Crystal record: Sr2Ni7Cd3O14 (C2/m)

The starting structure is that of Ba2Pd7Hg3O14 (C2/m), with Pd replaced by Ni, Hg replaced by Cd, and Ba replaced by Sr.

VASP relaxed the atoms and the lattice in PBE+U, with PBE PAW potentials (O, Ni_pv, Sr_sv, Cd), a 520 eV cutoff, Gaussian smearing of 0.05 eV, U = 6.2 eV on Ni d and 5×5×3 k-points along the computed cell's own vectors. r2SCAN was run once at that geometry, with no U, from the same starting spins. The spins are collinear and spin–orbit coupling is left out, so no moment has an orbital part. An atom's moment is the part within a sphere round it, so the atoms' moments needn't add up to the cell's. In a test, such moments on V to Ni lay typically 0.2 to 0.4 μB from measured ordered moments. In a test, a search of spin orders like the one below ended with antiparallel spins for three in four known antiferromagnets, and with parallel ones for seven in eight ferromagnets.

Computing times, on virtual CPUs of a shared server
Method | k-points | Work | Runs | Total CPU time
PBE+U (VASP) | 5×5×3 | 1 cell of 26 atoms, relaxed | 24 | 54 h
r2SCAN (VASP) | 5×5×3 | 1 cell of 26 atoms, fixed geometry | 1 | 2.3 h
A total includes any relaxation, mostly from another method's geometry, and further runs for band edges, spin states, other properties or references, whose cells and meshes can differ.

The atoms moved far, or the cell changed much in shape, as it relaxed. So its bonds may not be those of the starting structure. In a metal, r2SCAN tends to overstate moments. The PBE+U formation energy is against the pure elements, each relaxed by the same method but with no U on Ni. It includes the fitted corrections of Wang et al. (2021) that the Materials Project uses: −0.687 eV for each O and −2.541 eV for each Ni. In a test on known compounds, such values lay typically 0.05 eV per atom from measured enthalpies, and over 0.18 in one case of ten. It doesn't show whether the crystal is stable against other compounds.

The crystal is monoclinic (C2/m). Its 26-atom cell in fractional coordinates:
a, b, c = 6.532, 6.532, 9.404 Å; α, β, γ = 91.68°, 91.68°, 52.58°
O 0.1245 0.6735 0.0737
O 0.712 0.712 0.1162
O 0.898 0.379 0.6409
O 0.3255 0.3255 0.5727
O 0.621 0.102 0.3591
O 0.9461 0.9461 0.7384
O 0.102 0.621 0.3591
O 0.6735 0.1245 0.0737
O 0.8755 0.3265 0.9263
O 0.6745 0.6745 0.4273
O 0.288 0.288 0.8838
O 0.379 0.898 0.6409
O 0.0539 0.0539 0.2616
O 0.3265 0.8755 0.9263
Ni 0 0 0
Ni 0.8711 0.8711 0.2223
Ni 0.1289 0.1289 0.7777
Ni 0.5 0 0
Ni 0 0.5 0.5
Ni 0.5 0 0.5
Ni 0 0.5 0
Sr 0.5238 0.5238 0.2348
Sr 0.4762 0.4762 0.7652
Cd 0.7652 0.7652 0.7479
Cd 0.2348 0.2348 0.2521
Cd 0 0 0.5

Spin moments in μB, in the same order of atoms:
PBE+U: −0.02 −0.02 0.10 0.31 0.10 0.02 0.10 −0.02 −0.02 0.31 −0.02 0.10 0.02 −0.02 1.30 −1.25 −1.25 −0.04 0.09 0.09 −0.04 0.00 0.00 −0.01 −0.01 0.00
r2SCAN: −0.01 −0.09 0.03 0.22 0.03 0.04 0.03 −0.01 −0.01 0.22 −0.09 0.03 0.04 −0.01 0.94 −0.91 −0.91 −0.04 0.26 0.26 −0.04 0.00 0.00 −0.02 −0.02 0.01

Net spin moment of the 26-atom cell: PBE+U gives 0.00 μB, r2SCAN gives 0.00 μB
Formation energy: PBE+U gives −1.259 eV/atom
Volume: PBE+U gives 12.25 Å³ per atom

In PBE+U the state given has antiparallel spins that cancel, and no gap or one of under 0.1 eV. Its spins started with sizes of 3 μB on some of the Ni. The crystal was first relaxed from a start with parallel spins, and two other patterns of signs were then tried at that geometry. The lower lay 2 meV per atom of Ni below the first state, so it was relaxed in its turn and is the one given. The first had parallel spins, with a net moment of 3.98 μB for this cell. So small a difference leaves the true order open. The relaxation kept the symmetry of the atoms and their starting spins. Any distortions of under 0.02 Å were then averaged out.